Computed properties of Ag2AuSn (P4/mmm)

This crystal was derived from Cu2InSn (C2/m; itself made from In by substitution) by replacing In by Au, then replacing Cu by Ag.

VASP relaxed the cell in PBEsol, with PBE PAW potentials (Ag, Sn_d, Au), a 500 eV cutoff, Gaussian smearing of 0.1 eV. A copy was also relaxed with the machine-learned potential MACE-MPA-0.

Computing times, on virtual CPUs of a shared Intel Xeon server
Method | k-points | One run
PBEsol (VASP) | 10×10×10 | 61 s on 1 CPU
SCAN (VASP) | 10×10×10 | 9.1 min on 1 CPU
MACE-MPA-0 | n/a | under 1 s on 1 CPU
One run is the wall time to compute the 4-atom cell from scratch, at fixed geometry with those k-points, plus any analysis of its bands, orbitals and charges, which differs between methods.

The Fermi velocity is from interpolated bands, which at times puts it 10 to 20% too low. The density of states is a broadened average over interpolated bands, and can be 20% or more from the value at the Fermi level itself.

The crystal is tetragonal, P4/mmm (No. 123), with a = 4.123 Å, c = 4.298 Å. Its sites are Ag 2f (0, 1/2, 0); Au 1d (1/2, 1/2, 1/2); Sn 1b (0, 0, 1/2).

At 0 K, MACE-MPA-0 finds no imaginary vibration in a supercell of 32 atoms.

Property | PBEsol | MACE-MPA-0
Formation energy (eV/atom) | −0.064 | −0.052
Volume per atom (Å³) | 18.26 | 19.59
Bulk modulus (GPa) | n/a | 74
Density of states at E_F (states/eV per atom) | 0.31 | n/a
Mean Fermi velocity (10⁵ m/s) | 11.1 | n/a

It has no band gap in PBEsol.